NaCa2AgBr6 (R3)

The starting structure is a calculated one from the Alexandria database (agm004955071).

How was it computed?
The geometry is from r2SCAN (our DFT code, 500 eV cutoff) under symmetry constraints. Single-point runs followed with the hybrid HSE06 (VASP). Values from PBEsol (our DFT code) follow a separate relaxation.

Computing times, on virtual CPUs of a shared Intel Xeon server
Method | k-points | One run
r2SCAN (our DFT code) | 4×4×4 | 1.9 min on 1 CPU
PBEsol (our DFT code) | 4×4×4 | 1.9 min on 1 CPU
r2SCAN+D3(BJ)-ATM (our DFT code) | 4×4×4 | 67 s on 1 CPU
TASK (GPAW) | 4×4×4 | not given
DSH (VASP) | 2×2×2 | not given
HSE06 (VASP) | 2×2×2 | not given
HSE06+BSE (VASP) | 4×4×4 | not given
One run is the wall time to compute the 10-atom cell from scratch, at fixed geometry with those k-points, plus any analysis of its bands, orbitals and charges, which differs between methods. One run of DSH (VASP) leaves out the run for its permittivity. The time of a method with +BSE in its name includes its semilocal bands and screening, but not the run whose gap it borrows.

The formation energy's elemental references include the Br2 molecule.

Where are the atoms?
The crystal is trigonal (R3). Its primitive cell in JSON:
{"lattice_angstrom": [[3.6385, 2.1007, 6.6312], [-3.6385, 2.1007, 6.6312], [0.0, -4.2014, 6.6312]], "species": ["Na", "Ca", "Ca", "Br", "Br", "Br", "Br", "Br", "Br", "Ag"], "fractional": [[0.9984, 0.9984, 0.9984], [0.8052, 0.8052, 0.8052], [0.3053, 0.3053, 0.3053], [0.583, 0.9001, 0.2101], [0.9001, 0.2101, 0.583], [0.2101, 0.583, 0.9001], [0.4064, 0.0855, 0.7038], [0.0855, 0.7038, 0.4064], [0.7038, 0.4064, 0.0855], [0.4983, 0.4983, 0.4983]]}

What is known of its stability?
At 0 K, r2SCAN finds no imaginary vibration at the zone centre.

What does the calculation predict?
Method | Band gap (eV) | Formation energy (eV/atom) | Volume per atom (Å³) | Mean static permittivity
r2SCAN | 3.84 | −1.934 | 30.41 | 7.1
HSE06 | 4.59 | n/a | n/a | n/a
PBEsol | 3.09 | −1.711 | 29.43 | 7.6

In r2SCAN the gap is nearly direct; the valence edge is mainly Br p and Ag d. The hybrid DSH in the program VASP disagrees on the band gap, giving 6.32 eV. Local-orbital rev-vdW-DF2 in the program CP2K has no result, as it failed a test of convergence. Excitons were added by the Bethe-Salpeter equation (HSE06+BSE, in VASP), on PBEsol bands moved rigidly to the gap of HSE06. In tests, such excitons' binding energies lay up to 35% above those of published calculations. The ions are held still. In a polar crystal their screening weakens the real binding, at times severalfold if it is well under 1 eV. The equation's k-mesh and limited bands can put its refractive index 5% off, or 10% near the absorption edge. HSE06's gap is often 1 to 3 eV too narrow in a wide-gap crystal, and about 1 eV in a thin film, which puts the excitons too low by as much, and an index up to 15% too high. In HSE06+BSE, the lowest direct exciton's binding energy is 0.87 eV, the lowest bright exciton's energy is 3.74 eV and the mean refractive index at 589 nm is 1.97. The binding energy counts from the smallest direct gap, and that exciton is bright.